Crystal record: Ba2CdSeO6 (Fm-3m)

Ba2CdSeO6 was derived from Ba2CaSeO6 (Fm-3m) by replacing Ca by Cd.

How was it computed?
HSE06: hybrid DFT (our DFT code), gave the structure
r2SCAN: meta-GGA DFT (our DFT code), relaxed for itself
MACE-MPA-0+D3(BJ): machine-learned potential, relaxed for itself
SCAN: meta-GGA DFT (VASP), relaxed for itself

Computing times, on virtual CPUs of a shared AMD EPYC server
Method | k-points | One run
HSE06 (our DFT code) | 5×5×5 | 35 s on 2 CPUs
HSE06 (VASP) | 3×3×3 | not given
r2SCAN (our DFT code) | 5×5×5 | 20 s on 1 CPU
SCAN (VASP) | 5×5×5 | not given
mBEEF (VASP) | 5×5×5 | not given
HSEsol+SOC (our DFT code) | 3×3×3 | 89 s on 2 CPUs
G0W0@r2SCAN (VASP) | 3×3×3 | not given
MACE-MPA-0+D3(BJ) | n/a | under 1 s on 1 CPU
One run is the wall time to compute the 10-atom cell from scratch, at fixed geometry with those k-points, plus any analysis of its bands, orbitals and charges, which differs between methods. Semilocal runs correct the energies, forces and stresses of HSE06 (VASP) for a coarse k-mesh, and a single run's time leaves them out.

Where are the atoms?
The crystal is cubic, Fm-3m (No. 225), with a = 8.155 Å. Its sites are O 24e (0, 0, 0.279); Cd 4a (0, 0, 0); Se 4b (0, 0, 1/2); Ba 8c (1/4, 1/4, 1/4). Cd has 6 O at 2.27 Å; Se has 6 O at 1.81 Å.

What does the calculation predict?
Property | Method and value
Band gap (eV) | HSE06 gives 1.80, r2SCAN gives 0.57, SCAN gives 0.34
Formation energy (eV/atom) | HSE06 gives −1.732, r2SCAN gives −1.910, MACE-MPA-0+D3(BJ) gives −1.952, SCAN gives −1.987
Volume per atom (Å³) | HSE06 gives 13.56, r2SCAN gives 13.65, MACE-MPA-0+D3(BJ) gives 13.96, SCAN gives 13.66
Bulk modulus (GPa) | MACE-MPA-0+D3(BJ) gives 104
Harmonic-mean electron mass (m_e) | r2SCAN gives 0.206, SCAN gives 0.181
Shear modulus (GPa) | MACE-MPA-0+D3(BJ) gives 56
Debye temperature from elasticity (K) | MACE-MPA-0+D3(BJ) gives 397

In HSE06 the gap is direct; the valence edge is mainly O p; the conduction edge is mainly Cd s and Se s.

What is known of its stability?
At 0 K, PBEsol in the program VASP finds no imaginary vibration at the zone centre.